Relaxed structures: WMoSi4

Biaxial strain was applied to WMoSi4 in the (001) plane. Positive strain is tensile. Indices refer to the conventional cell of the ordered crystal (C2/m). On the tetragonal axes of the simpler crystal in which Mo and W aren't told apart, (001) is of the type {101}. The atoms and the rest of the lattice relaxed, so that the only stress is the imposed one.

WMoSi4 (C2/m), -1.5% biaxial strain in the (001) plane, relaxed in PBEsol (VASP):
{"group": "C2/m", "cell": {"a": 8.324, "b": 3.15, "c": 6.425, "beta": 111.83}, "sites": [["Mo", "2c", 0, 0, 0.5], ["Si", "4i", 0.1656, 0.5, 0.333], ["Si", "4i", 0.1657, 0.5, 0.8319], ["W", "2a", 0, 0, 0]]}

WMoSi4 (C2/m), -3% biaxial strain in the (001) plane, relaxed in PBEsol (VASP):
{"group": "C2/m", "cell": {"a": 8.197, "b": 3.102, "c": 6.462, "beta": 111.43}, "sites": [["Mo", "2c", 0, 0, 0.5], ["Si", "4i", 0.1658, 0.5, 0.3327], ["Si", "4i", 0.1658, 0.5, 0.8314], ["W", "2a", 0, 0, 0]]}

WMoSi4 (C2/m), -4.5% biaxial strain in the (001) plane, relaxed in PBEsol (VASP):
{"group": "C2/m", "cell": {"a": 8.07, "b": 3.054, "c": 6.506, "beta": 111.03}, "sites": [["Mo", "2c", 0, 0, 0.5], ["Si", "4i", 0.166, 0.5, 0.8308], ["Si", "4i", 0.166, 0.5, 0.3324], ["W", "2a", 0, 0, 0]]}

WMoSi4 (C2/m), -4.5% biaxial strain in the (001) plane, other dimensions held, relaxed in PBEsol (VASP):
{"group": "C2/m", "cell": {"a": 8.07, "b": 3.054, "c": 6.355, "beta": 111.33}, "sites": [["Mo", "2c", 0, 0, 0.5], ["Si", "4i", 0.1663, 0.5, 0.8314], ["Si", "4i", 0.1664, 0.5, 0.3331], ["W", "2a", 0, 0, 0]]}
